Relaxed structures: YScO3

Biaxial strain was applied to YScO3 in the (10-10) plane. Positive strain is tensile. Indices refer to the conventional cell of the ordered crystal (P63/mmc). The atoms and the rest of the lattice relaxed, so that the only stress is the imposed one.

YScO3 (P63/mmc), unstable to distortion according to a learned potential, relaxed in PBE (Quantum ESPRESSO):
{"group": "P6_3/mmc", "cell": {"a": 3.576, "c": 12.36}, "sites": [["O", "2b", 0, 0, 0.25], ["O", "4f", "1/3", "2/3", 0.0826], ["Sc", "2c", "1/3", "2/3", 0.25], ["Y", "2a", 0, 0, 0]]}

YScO3 (P63/mmc), -1.2% biaxial strain in the (10-10) plane, relaxed in PBE (Quantum ESPRESSO):
{"group": "Cmcm", "cell": {"a": 3.533, "b": 6.262, "c": 12.211}, "sites": [["O", "4c", 0, 0.0035, 0.75], ["O", "8f", 0, 0.3321, 0.5821], ["Sc", "4c", 0, 0.3344, 0.75], ["Y", "4a", 0, 0, 0]]}

YScO3 (P63/mmc), +1.2% biaxial strain in the (10-10) plane, relaxed in PBE (Quantum ESPRESSO):
{"group": "Cmcm", "cell": {"a": 3.619, "b": 6.127, "c": 12.508}, "sites": [["O", "4c", 0, 0.0037, 0.25], ["O", "8f", 0, 0.3345, 0.5831], ["Sc", "4c", 0, 0.3322, 0.75], ["Y", "4a", 0, 0, 0]]}

YScO3 (P63/mmc), +2.4% biaxial strain in the (10-10) plane, relaxed in PBE (Quantum ESPRESSO):
{"group": "Cmcm", "cell": {"a": 3.662, "b": 6.061, "c": 12.656}, "sites": [["O", "4c", 0, 0.0075, 0.25], ["O", "8f", 0, 0.3357, 0.5836], ["Sc", "4c", 0, 0.331, 0.75], ["Y", "4a", 0, 0, 0]]}

YScO3 (P63/mmc), +2.4% biaxial strain in the (10-10) plane, other dimensions held, relaxed in PBE (Quantum ESPRESSO):
{"group": "Cmcm", "cell": {"a": 3.662, "b": 6.194, "c": 12.656}, "sites": [["O", "4c", 0, 0.0039, 0.25], ["O", "8f", 0, 0.3342, 0.5832], ["Sc", "4c", 0, 0.3317, 0.75], ["Y", "4a", 0, 0, 0]]}
